Relaxed structures: SrAu2SiS4

In SrAu2SiS4, every Sr atom was replaced by Ca or Pb. Each began in the structure of SrAu2SiS4, and the atoms and the lattice relaxed within its symmetry.

SrAu2SiS4 (I222), unstable to distortion according to a learned potential, relaxed in PBEsol (VASP):
{"group": "I222", "cell": {"a": 6.213, "b": 7.455, "c": 7.818}, "sites": [["Au", "4h", 0, 0.1926, 0.5], ["S", "8k", 0.1904, 0.3305, 0.8356], ["Si", "2d", 0, 0.5, 0], ["Sr", "2a", 0, 0, 0]]}

SrAu2SiS4 (I222), unstable to distortion according to a learned potential, relaxed in r2SCAN (VASP):
{"group": "I222", "cell": {"a": 6.249, "b": 7.489, "c": 8.14}, "sites": [["Au", "4h", 0, 0.1946, 0.5], ["S", "8k", 0.1899, 0.3316, 0.8432], ["Si", "2d", 0, 0.5, 0], ["Sr", "2a", 0, 0, 0]]}

PbAu2SiS4 (I222), unstable to distortion according to a learned potential, relaxed in PBEsol (VASP) (doubtful: it relaxed to a cell whose proportions differ from the given one's by over 8%):
{"group": "I222", "cell": {"a": 6.157, "b": 7.189, "c": 8.231}, "sites": [["Au", "4h", 0, 0.2011, 0.5], ["Pb", "2a", 0, 0, 0], ["S", "8k", 0.1911, 0.325, 0.8417], ["Si", "2d", 0, 0.5, 0]]}

PbAu2SiS4 (I222), unstable to distortion according to a learned potential, relaxed in r2SCAN (VASP):
{"group": "I222", "cell": {"a": 6.207, "b": 7.238, "c": 8.599}, "sites": [["Au", "4h", 0, 0.2027, 0.5], ["Pb", "2a", 0, 0, 0], ["S", "8k", 0.1901, 0.326, 0.8501], ["Si", "2d", 0, 0.5, 0]]}

CaAu2SiS4 (I222), held on the lattice of SrAu2SiS4, relaxed in HSE06 (VASP):
{"group": "I222", "cell": {"a": 6.251, "b": 7.47, "c": 8.369}, "sites": [["Au", "4h", 0, 0.1977, 0.5], ["Ca", "2a", 0, 0, 0], ["S", "8k", 0.1852, 0.3206, 0.8536], ["Si", "2d", 0, 0.5, 0]]}

CaAu2SiS4 (I222), held on the lattice of SrAu2SiS4, relaxed in PBEsol (VASP):
{"group": "I222", "cell": {"a": 6.213, "b": 7.455, "c": 7.818}, "sites": [["Au", "4h", 0, 0.1936, 0.5], ["Ca", "2a", 0, 0, 0], ["S", "8k", 0.1865, 0.3213, 0.8403], ["Si", "2d", 0, 0.5, 0]]}

CaAu2SiS4 (I222), held on the lattice of SrAu2SiS4, relaxed in r2SCAN (VASP):
{"group": "I222", "cell": {"a": 6.25, "b": 7.489, "c": 8.141}, "sites": [["Au", "4h", 0, 0.1959, 0.5], ["Ca", "2a", 0, 0, 0], ["S", "8k", 0.1859, 0.3223, 0.8479], ["Si", "2d", 0, 0.5, 0]]}
